LuCuO3 (Pbcm)

LuCuO3 was modelled from YCuO3 (Pbcm) by replacing Y by Lu.

We optimised the atoms and lattice with plane-wave r2SCAN in VASP, keeping the symmetry. We then ran the hybrid HSE06 (VASP) on the result. For comparison we relaxed it with PBEsol (VASP) and the machine-learned potential MACE-MPA-0.

Computing times, on virtual CPUs of a shared Intel Xeon server
Method | k-points | One run
r2SCAN (VASP) | 6×2×4 | 3.5 min on 12 CPUs
PBEsol (VASP) | 6×2×4 | 60 s on 16 CPUs
LAK (VASP) | 6×2×4 | 8.3 min on 8 CPUs
TASK (VASP) | 6×2×4 | 26 min on 8 CPUs
r2SCANh (VASP) | 3×1×2 | 6.5 min on 12 CPUs
HSE06 (VASP) | 3×1×2 | 5.7 min on 12 CPUs
MACE-MPA-0 | n/a | under 1 s on 1 CPU
One run is the wall time to compute the 20-atom cell from scratch, at fixed geometry with those k-points, plus any analysis of its bands, orbitals and charges, which differs between methods.

Optical values are for the mean permittivity over polarisations, from direct transitions, broadened by 0.1 eV or more, and lack excitons, local fields and phonons. They have a k-mesh of their own (10×4×6), which can leave them a few per cent off. For HSE06 they come from the transitions of r2SCAN, all moved by the difference between the direct gaps, which can jump by a few tenths of an eV where that gap changes its k-point or its bands. The onset of absorption is not the band gap. In tests on known crystals, it was typically 23% too low in PBEsol and 8% too low in r2SCAN, but 9% too high with the hybrid HSE06. In tests on transparent crystals, the index at 589 nm was typically 11% too high in PBEsol and 6% too high in r2SCAN, and 3 or 4% off with the hybrid HSE06. In tests on known crystals, the index and extinction at 193 nm were typically 0.1 off, and at times 0.6. A method whose gap is too narrow can find absorption in a crystal that is really transparent at that wavelength.

{"space_group": "Pbcm (No. 57)", "abc_angstrom": [3.674, 12.095, 5.243], "angles": [90, 90, 90], "sites": [["O", "4c", 0.6691, 0.25, 0], ["O", "8e", 0.2448, 0.0802, 0.0089], ["Cu", "4d", 0.4197, 0.1734, 0.25], ["Lu", "4d", 0.2446, 0.9189, 0.25]]}

Lu has 8 O at 2.25 to 2.45 Å; Cu has 4 O at 1.81 to 1.85 Å.

Property | r2SCAN | HSE06 | PBEsol | MACE-MPA-0
Band gap (eV) | 0.97 | 2.28 | 0.71 | n/a
Formation energy (eV/atom) | −2.286 | n/a | −2.106 | −2.252
Volume per atom (Å³) | 11.65 | n/a | 11.51 | 11.87
Onset of strong absorption (10 per μm), in eV | 1.55 | 2.86 | 1.28 | n/a
Reflectance at 589 nm (%) | 36.5 | 22.2 | 33.6 | n/a
Refractive index at 589 nm | 2.71 | 2.78 | 2.29 | n/a
Extinction coefficient at 193 nm | 0.45 | 0.54 | 0.68 | n/a
Bulk modulus (GPa) | n/a | n/a | n/a | 147

In r2SCAN the gap is indirect; the valence edge is mainly O p; the conduction edge is mainly Cu d and O p.

At 0 K, MACE-MPA-0 finds no imaginary vibration in a supercell of 80 atoms.